Relaxed structures: BiSeBr

In BiSeBr, every Bi atom was replaced by As, In or Sb. Each began in the structure of BiSeBr, and the atoms and the lattice relaxed within its symmetry.

BiSeBr (P63mc), relaxed in HSE06+D3 (VASP):
{"group": "P6_3mc", "cell": {"a": 4.134, "c": 13.113}, "sites": [["Bi", "2b", "1/3", "2/3", 0.9988], ["Br", "2a", 0, 0, 0.1441], ["Se", "2b", "1/3", "2/3", 0.3828]]}

BiSeBr (P63mc), relaxed in rev-vdW-DF2 (VASP):
{"group": "P6_3mc", "cell": {"a": 4.145, "c": 12.774}, "sites": [["Bi", "2b", "1/3", "2/3", 0.9986], ["Br", "2a", 0, 0, 0.151], ["Se", "2b", "1/3", "2/3", 0.3761]]}

BiSeBr (P63mc), relaxed in LDA (GPAW):
{"group": "P6_3mc", "cell": {"a": 4.073, "c": 12.31}, "sites": [["Bi", "2b", "1/3", "2/3", 0.9987], ["Br", "2a", 0, 0, 0.1539], ["Se", "2b", "1/3", "2/3", 0.3731]]}

BiSeBr (P63mc), relaxed in vdW-DF3-opt2 (Quantum ESPRESSO):
{"group": "P6_3mc", "cell": {"a": 4.141, "c": 12.704}, "sites": [["Bi", "2b", "1/3", "2/3", 0.9983], ["Br", "2a", 0, 0, 0.1514], ["Se", "2b", "1/3", "2/3", 0.3759]]}

BiSeBr (P63mc), relaxed in r2SCAN+D4 (VASP):
{"group": "P6_3mc", "cell": {"a": 4.137, "c": 12.956}, "sites": [["Bi", "2b", "1/3", "2/3", 0.9986], ["Br", "2a", 0, 0, 0.1472], ["Se", "2b", "1/3", "2/3", 0.3799]]}

BiSeBr (P63mc), relaxed in PBEsol+D3 (SIESTA):
{"group": "P6_3mc", "cell": {"a": 4.121, "c": 12.217}, "sites": [["Bi", "2b", "1/3", "2/3", 0.9992], ["Br", "2a", 0, 0, 0.156], ["Se", "2b", "1/3", "2/3", 0.3705]]}

AsSeBr (P63mc), relaxed in HSE06+D3 (VASP):
{"group": "P6_3mc", "cell": {"a": 3.746, "c": 12.805}, "sites": [["As", "2b", "1/3", "2/3", 0.9985], ["Br", "2a", 0, 0, 0.1389], ["Se", "2b", "1/3", "2/3", 0.3883]]}

AsSeBr (P63mc), relaxed in rev-vdW-DF2 (VASP):
{"group": "P6_3mc", "cell": {"a": 3.783, "c": 12.522}, "sites": [["As", "2b", "1/3", "2/3", 0.9983], ["Br", "2a", 0, 0, 0.145], ["Se", "2b", "1/3", "2/3", 0.3824]]}

AsSeBr (P63mc), relaxed in r2SCAN+D3(BJ) (VASP):
{"group": "P6_3mc", "cell": {"a": 3.758, "c": 12.619}, "sites": [["As", "2b", "1/3", "2/3", 0.9982], ["Br", "2a", 0, 0, 0.1424], ["Se", "2b", "1/3", "2/3", 0.3851]]}

AsSeBr (P63mc), relaxed in r2SCAN+D4 (VASP):
{"group": "P6_3mc", "cell": {"a": 3.764, "c": 12.708}, "sites": [["As", "2b", "1/3", "2/3", 0.9983], ["Br", "2a", 0, 0, 0.1414], ["Se", "2b", "1/3", "2/3", 0.3861]]}

AsSeBr (P63mc), relaxed in PBEsol+D3 (SIESTA):
{"group": "P6_3mc", "cell": {"a": 3.77, "c": 12.172}, "sites": [["As", "2b", "1/3", "2/3", 0.9992], ["Br", "2a", 0, 0, 0.1474], ["Se", "2b", "1/3", "2/3", 0.3791]]}

InSeBr (P63mc), relaxed in rev-vdW-DF2 (VASP):
{"group": "P6_3mc", "cell": {"a": 3.977, "c": 12.512}, "sites": [["Br", "2a", 0, 0, 0.1421], ["In", "2b", "1/3", "2/3", 0.9954], ["Se", "2b", "1/3", "2/3", 0.3882]]}

InSeBr (P63mc), relaxed in LDA (GPAW):
{"group": "P6_3mc", "cell": {"a": 3.893, "c": 12.138}, "sites": [["Br", "2a", 0, 0, 0.1434], ["In", "2b", "1/3", "2/3", 0.9956], ["Se", "2b", "1/3", "2/3", 0.3867]]}

InSeBr (P63mc), relaxed in vdW-DF3-opt2 (Quantum ESPRESSO):
{"group": "P6_3mc", "cell": {"a": 3.967, "c": 12.435}, "sites": [["Br", "2a", 0, 0, 0.1427], ["In", "2b", "1/3", "2/3", 0.9951], ["Se", "2b", "1/3", "2/3", 0.3879]]}

InSeBr (P63mc), relaxed in r2SCAN+D4 (VASP):
{"group": "P6_3mc", "cell": {"a": 3.952, "c": 12.721}, "sites": [["Br", "2a", 0, 0, 0.1382], ["In", "2b", "1/3", "2/3", 0.9956], ["Se", "2b", "1/3", "2/3", 0.3919]]}

InSeBr (P63mc), relaxed in PBEsol+D3 (SIESTA):
{"group": "P6_3mc", "cell": {"a": 3.935, "c": 12.072}, "sites": [["Br", "2a", 0, 0, 0.1461], ["In", "2b", "1/3", "2/3", 0.9958], ["Se", "2b", "1/3", "2/3", 0.3839]]}

SbSeBr (P63mc), relaxed in PBEsol+D3 (SIESTA):
{"group": "P6_3mc", "cell": {"a": 4.009, "c": 12.281}, "sites": [["Br", "2a", 0, 0, 0.1544], ["Sb", "2b", "1/3", "2/3", 0.9993], ["Se", "2b", "1/3", "2/3", 0.3721]]}
